Relaxed structures: GeSiO4

A uniaxial stress strained GeSiO4 along [001]. Positive strain is tensile. Indices refer to the conventional cell of the ordered crystal (C2221). On the tetragonal axes of the simpler crystal in which Si and Ge aren't told apart, [001] is of the type <001>. The atoms and the rest of the lattice relaxed, so that the only stress is the imposed one.

GeSiO4 (C2221), -1% uniaxial strain along [001], relaxed in PBEsol (GPAW):
{"group": "C222_1", "cell": {"a": 7.049, "b": 7.052, "c": 6.927}, "sites": [["Ge", "4a", 0.1816, 0, 0], ["O", "8c", 0.0325, 0.1934, 0.9464], ["O", "8c", 0.1853, 0.4543, 0.7097], ["Si", "4b", 0, 0.319, 0.75]]}

GeSiO4 (C2221), +1% uniaxial strain along [001], relaxed in PBEsol (GPAW):
{"group": "C222_1", "cell": {"a": 7.037, "b": 7.041, "c": 7.067}, "sites": [["Ge", "4a", 0.184, 0, 0], ["O", "8c", 0.0349, 0.1926, 0.9431], ["O", "8c", 0.1848, 0.4525, 0.7066], ["Si", "4b", 0, 0.3169, 0.75]]}

GeSiO4 (C2221), +2% uniaxial strain along [001], relaxed in PBEsol (GPAW):
{"group": "C222_1", "cell": {"a": 7.032, "b": 7.037, "c": 7.137}, "sites": [["Ge", "4a", 0.1853, 0, 0], ["O", "8c", 0.0361, 0.1921, 0.9414], ["O", "8c", 0.1845, 0.4515, 0.705], ["Si", "4b", 0, 0.3158, 0.75]]}

GeSiO4 (C2221), +2% uniaxial strain along [001], other dimensions held, relaxed in PBEsol (GPAW):
{"group": "C222_1", "cell": {"a": 7.042, "b": 7.047, "c": 7.137}, "sites": [["Ge", "4a", 0.1857, 0, 0], ["O", "8c", 0.0366, 0.1917, 0.9412], ["O", "8c", 0.1841, 0.4509, 0.7047], ["Si", "4b", 0, 0.3153, 0.75]]}
